BaLaAg10 (Pmmm)

The starting structure is that of BaSn5 (P6/mmm), with half of the Ba replaced by La and Sn replaced by Ag in one ordered arrangement.

How was it computed?
The geometry is from PBEsol (VASP, 520 eV cutoff) under symmetry constraints. Values from the machine-learned potential PET-MAD-S 1.6 follow a separate relaxation.

Computing times, on virtual CPUs of a shared server
Method | k-points | One run
PBEsol (VASP) | 7×5×4 | 2.5 min on 12 CPUs
r2SCAN (VASP) | 7×5×4 | 3.3 min on 16 CPUs
PET-MAD-S 1.6 | n/a | under 1 s on 1 CPU
One run is the wall time to compute the 12-atom cell from scratch, at fixed geometry with those k-points, plus any analysis of its bands, orbitals and charges, which differs between methods.

A machine-learned potential finds that this structure, once disturbed, distorts and gains at least 23 meV per atom. The density of states is a broadened average over interpolated bands, and can be 20% or more from the value at the Fermi level itself.

Where are the atoms?
data_BaLaAg10
_symmetry_space_group_name_H-M 'Pmmm'
_symmetry_Int_Tables_number 47
_cell_length_a 4.683
_cell_length_b 6.949
_cell_length_c 8.013
_cell_angle_alpha 90
_cell_angle_beta 90
_cell_angle_gamma 90
loop_
_atom_site_label
_atom_site_fract_x
_atom_site_fract_y
_atom_site_fract_z
Ag1 0 0.1948 0.33
Ag2 0 0 0
Ag3 0.5 0.2008 0.1648
Ag4 0.5 0 0.5
Ba1 0.5 0.5 0.5
La1 0 0.5 0

What does the calculation predict?
Formation energy (eV/atom): PBEsol gives −0.038, PET-MAD-S 1.6 gives −0.088
Volume per atom (Å³): PBEsol gives 21.73, PET-MAD-S 1.6 gives 22.36
Bulk modulus (GPa): PET-MAD-S 1.6 gives 61
Density of states within 0.4 eV of E_F (states/eV per atom): PBEsol gives 0.47

It has no band gap in PBEsol, and the states at the Fermi level are mainly Ag d, Ag p and Ag s.

What is known of its stability?
At 0 K, PET-MAD-S 1.6 finds a vibration that is very soft or unstable.